Computed properties of PtCuAl2 (P-6m2)

This crystal was derived from AgCuAl2 (P-6m2; itself made from AgAl by substitution) by replacing Ag by Pt.

Method
VASP relaxed the cell in PBEsol, with PBE PAW potentials (Al, Cu, Pt), a 500 eV cutoff, Gaussian smearing of 0.1 eV. A copy was also relaxed with the machine-learned potential PET-OMAD-S.

Computing times, on virtual CPUs of a shared Intel Xeon server
Method | k-points | One run
PBEsol (VASP) | 16×16×5 | not given
r2SCAN (GPAW) | 16×16×5 | 3.4 min on 2 CPUs
PET-OMAD-S | n/a | under 1 s on 1 CPU
One run is the wall time to compute the 4-atom cell from scratch, at fixed geometry with those k-points, plus any analysis of its bands, orbitals and charges, which differs between methods.

The thermal expansion is from quasi-harmonic theory to first order, for the perfect crystal. Against 85 measured crystals, PBEsol's mean coefficient was typically 8% off in insulators and 12% in metals, mostly too low, and one time in ten a quarter off or more. The phonons were computed in supercells, with k-meshes of their own and a smearing of 0.3 eV. The learned potential's expansion is only a rough guide: typically 10% off PBEsol's, and at times a third or more. A metal's electrons add a small part, which the learned potential leaves out. Against 17 measured crystals, PBEsol was typically 15% off along one axis, and one time in ten a third off or more. The c axis is each cell's own axis of highest symmetry.

Structure
data_PtCuAl2
_symmetry_space_group_name_H-M 'P-6m2'
_symmetry_Int_Tables_number 187
_cell_length_a 2.879
_cell_length_b 2.879
_cell_length_c 7.922
_cell_angle_alpha 90
_cell_angle_beta 90
_cell_angle_gamma 120
loop_
_atom_site_label
_atom_site_fract_x
_atom_site_fract_y
_atom_site_fract_z
Al1 0 0 0.2459
Cu1 0.6667 0.3333 0
Pt1 0.6667 0.3333 0.5

Properties
Formation energy (eV/atom): PBEsol gives −0.440, PET-OMAD-S gives −0.432
Volume per atom (Å³): PBEsol gives 14.21, PET-OMAD-S gives 14.16
Mean linear thermal expansion coefficient at 300 K (10⁻⁶/K): PBEsol gives 14.1, PET-OMAD-S gives 13.6
Thermal expansion coefficient across the c axis at 300 K (10⁻⁶/K): PBEsol gives 19.0, PET-OMAD-S gives 12.2

It has no band gap in PBEsol. The force field EAM has no result, as it relaxes the crystal to another structure.

Stability
At 0 K, PBEsol finds no imaginary vibration at the zone centre.